AuCuP (P4/nmm)

This crystal was derived from AuCuAs (P4/nmm; itself made from Cu2As by substitution) by replacing As by P.

How was it computed?
PBEsol: plane-wave DFT (VASP), gave the structure
PET-OMat-S: machine-learned potential, relaxed for itself

Computing times, on virtual CPUs of a shared server
Method | k-points | One run
PBEsol (VASP) | 10×10×7 | 2.1 min on 1 CPU
PET-OMat-S | n/a | under 1 s on 1 CPU
One run is the wall time to compute the 6-atom cell from scratch, at fixed geometry with those k-points, plus any analysis of its bands, orbitals and charges, which differs between methods.

A machine-learned potential finds that this structure, once disturbed, distorts and gains at least 160 meV per atom. The density of states is a broadened average over interpolated bands, and can be 20% or more from the value at the Fermi level itself. The formation energy's elemental references include orthorhombic P.

What does the calculation predict?
Method | Formation energy (eV/atom) | Volume per atom (Å³) | Density of states at E_F (states/eV per atom)
PBEsol | 0.210 | 15.55 | 0.37
PET-OMat-S | 0.227 | 16.18 | n/a

It has no band gap in PBEsol, and the states at the Fermi level are mainly P p, Cu d and Au d.

What is known of its stability?
At 0 K, PET-OMat-S finds it unstable, with imaginary vibration at the zone centre (down to 70i cm⁻¹). In PBEsol it is unstable against its elements.

Where are the atoms?
The crystal is tetragonal, P4/nmm (No. 129, origin choice 1), with a = 4.055 Å, c = 5.673 Å. Its sites are Cu 2c (1/2, 0, 0.317); P 2c (0, 1/2, 0.293); Au 2a (0, 0, 0).